Relaxed structures: WMoO6

Biaxial strain was applied to WMoO6 in the (010) plane. Positive strain is tensile. Indices refer to the conventional cell of the ordered crystal (Pmn21). The atoms and the rest of the lattice relaxed, so that the only stress is the imposed one.

WMoO6 (Pmn21), -1% biaxial strain in the (010) plane, relaxed in r2SCAN+rVV10 (VASP):
{"group": "Pmn2_1", "cell": {"a": 3.683, "b": 13.951, "c": 3.794}, "sites": [["Mo", "2a", 0, 0.1432, 0.4451], ["O", "2a", 0, 0.0236, 0.4739], ["O", "2a", 0, 0.1628, 0.9859], ["O", "2a", 0, 0.3171, 0.5003], ["O", "2a", 0, 0.5218, 0.0261], ["O", "2a", 0, 0.6635, 0.519], ["O", "2a", 0, 0.8178, 0.0079], ["W", "2a", 0, 0.6434, 0.0419]]}

WMoO6 (Pmn21), -1% biaxial strain in the (010) plane, relaxed in rev-vdW-DF2 (VASP):
{"group": "Pmn2_1", "cell": {"a": 3.701, "b": 14.431, "c": 3.803}, "sites": [["Mo", "2a", 0, 0.1461, 0.4496], ["O", "2a", 0, 0.0298, 0.4761], ["O", "2a", 0, 0.1651, 0.9872], ["O", "2a", 0, 0.3158, 0.5003], ["O", "2a", 0, 0.5276, 0.0238], ["O", "2a", 0, 0.6653, 0.5175], ["O", "2a", 0, 0.8163, 0.0081], ["W", "2a", 0, 0.6459, 0.0372]]}

WMoO6 (Pmn21), +1% biaxial strain in the (010) plane, relaxed in r2SCAN+rVV10 (VASP):
{"group": "Pmn2_1", "cell": {"a": 3.758, "b": 13.579, "c": 3.871}, "sites": [["Mo", "2a", 0, 0.1447, 0.4327], ["O", "2a", 0, 0.022, 0.4726], ["O", "2a", 0, 0.1615, 0.984], ["O", "2a", 0, 0.3178, 0.504], ["O", "2a", 0, 0.5201, 0.029], ["O", "2a", 0, 0.6628, 0.5207], ["O", "2a", 0, 0.8181, 0.0005], ["W", "2a", 0, 0.6449, 0.0565]]}

WMoO6 (Pmn21), +1% biaxial strain in the (010) plane, relaxed in rev-vdW-DF2 (VASP):
{"group": "Pmn2_1", "cell": {"a": 3.776, "b": 13.972, "c": 3.88}, "sites": [["Mo", "2a", 0, 0.1471, 0.4369], ["O", "2a", 0, 0.0271, 0.4745], ["O", "2a", 0, 0.1635, 0.9853], ["O", "2a", 0, 0.3168, 0.5037], ["O", "2a", 0, 0.5249, 0.0272], ["O", "2a", 0, 0.6642, 0.5196], ["O", "2a", 0, 0.8168, 0.001], ["W", "2a", 0, 0.647, 0.052]]}

WMoO6 (Pmn21), +2% biaxial strain in the (010) plane, relaxed in r2SCAN+rVV10 (VASP):
{"group": "Pmn2_1", "cell": {"a": 3.795, "b": 13.407, "c": 3.909}, "sites": [["Mo", "2a", 0, 0.1454, 0.4266], ["O", "2a", 0, 0.0212, 0.4723], ["O", "2a", 0, 0.1609, 0.9833], ["O", "2a", 0, 0.3179, 0.5072], ["O", "2a", 0, 0.5193, 0.0297], ["O", "2a", 0, 0.6624, 0.5211], ["O", "2a", 0, 0.8181, 0.9962], ["W", "2a", 0, 0.6456, 0.0635]]}

WMoO6 (Pmn21), +2% biaxial strain in the (010) plane, relaxed in rev-vdW-DF2 (VASP):
{"group": "Pmn2_1", "cell": {"a": 3.813, "b": 13.783, "c": 3.919}, "sites": [["Mo", "2a", 0, 0.1477, 0.4309], ["O", "2a", 0, 0.0261, 0.4742], ["O", "2a", 0, 0.1629, 0.9847], ["O", "2a", 0, 0.317, 0.5066], ["O", "2a", 0, 0.5239, 0.0279], ["O", "2a", 0, 0.6639, 0.52], ["O", "2a", 0, 0.8169, 0.9968], ["W", "2a", 0, 0.6477, 0.0589]]}

WMoO6 (Pmn21), +2% biaxial strain in the (010) plane, other dimensions held, relaxed in r2SCAN+rVV10 (VASP):
{"group": "Pmn2_1", "cell": {"a": 3.795, "b": 13.755, "c": 3.909}, "sites": [["Mo", "2a", 0, 0.1476, 0.4282], ["O", "2a", 0, 0.0265, 0.4728], ["O", "2a", 0, 0.1627, 0.9844], ["O", "2a", 0, 0.317, 0.5066], ["O", "2a", 0, 0.5241, 0.0292], ["O", "2a", 0, 0.6635, 0.5201], ["O", "2a", 0, 0.8165, 0.9969], ["W", "2a", 0, 0.6471, 0.0617]]}

WMoO6 (Pmn21), +2% biaxial strain in the (010) plane, other dimensions held, relaxed in rev-vdW-DF2 (VASP):
{"group": "Pmn2_1", "cell": {"a": 3.813, "b": 14.188, "c": 3.919}, "sites": [["Mo", "2a", 0, 0.1501, 0.4321], ["O", "2a", 0, 0.032, 0.4747], ["O", "2a", 0, 0.165, 0.9856], ["O", "2a", 0, 0.3156, 0.5061], ["O", "2a", 0, 0.5296, 0.0275], ["O", "2a", 0, 0.6656, 0.5192], ["O", "2a", 0, 0.8152, 0.9973], ["W", "2a", 0, 0.6498, 0.0575]]}
